Crystal record: CuPbH6 (R-3m)

This crystal was modelled from NiPbF6 (R-3) by replacing F by H, then replacing Ni by Cu.

VASP relaxed the cell in r2SCAN, with PBE PAW potentials (H, Cu, Pb_d), a 520 eV cutoff, Gaussian smearing of 0.1 eV. That geometry also served for RPA@r2SCAN (VASP). A copy was also relaxed with PBEsol (Quantum ESPRESSO) and the machine-learned potential PET-OMat-S.

Computing times, on virtual CPUs of a shared Intel Xeon server
Method | k-points | One run
r2SCAN (VASP) | 10×10×10 | not given
r2SCAN (GPAW) | 10×10×10 | 3.7 min on 4 CPUs
PBEsol (Quantum ESPRESSO) | 10×10×10 | not given
TASK (VASP) | 10×10×10 | not given
HSE06 (VASP) | 10×10×10 | not given
RPA@r2SCAN (VASP) | n/a | not given
PET-OMat-S | n/a | under 1 s on 1 CPU
One run is the wall time to compute the 8-atom cell from scratch, at fixed geometry with those k-points, plus any analysis of its bands, orbitals and charges, which differs between methods. HSE06 (VASP) takes its exact exchange from every second k-point along each axis. The RPA's time for a cell covers about twenty starts of its program, on the primitive cell and several k-meshes, which count as one run.

A machine-learned potential finds that this structure, once disturbed, distorts and gains at least 45 meV per atom. The RPA's numerical error is about 5 meV per atom in a crystal with a clear gap and 15 in one without, or at times three times that, so it doesn't resolve smaller differences. The density of states is a broadened average over interpolated bands, and can be 20% or more from the value at the Fermi level itself.

The crystal is trigonal, R-3m (No. 166, hexagonal axes), with a = 4.389 Å, c = 13.112 Å. Its sites are H 18h (0.5054, 0.0108, 0.1017); Cu 3b (0, 0, 1/2); Pb 3a (0, 0, 0).

Formation energy (eV/atom): r2SCAN gives 0.500, PBEsol gives 0.394, RPA@r2SCAN gives 0.617, PET-OMat-S gives 0.449
Volume per atom (Å³): r2SCAN gives 9.11, PBEsol gives 8.58, PET-OMat-S gives 9.43
Bulk modulus (GPa): PET-OMat-S gives 36
Density of states at E_F (states/eV per atom): r2SCAN gives 0.16, PBEsol gives 0.14

It has no band gap in r2SCAN, and the states at the Fermi level are mainly Cu d and H s. It has none in HSE06 either.

At 0 K, PET-OMat-S finds it unstable, with imaginary vibration at the zone centre (down to 233i cm⁻¹). In r2SCAN it is unstable against its elements.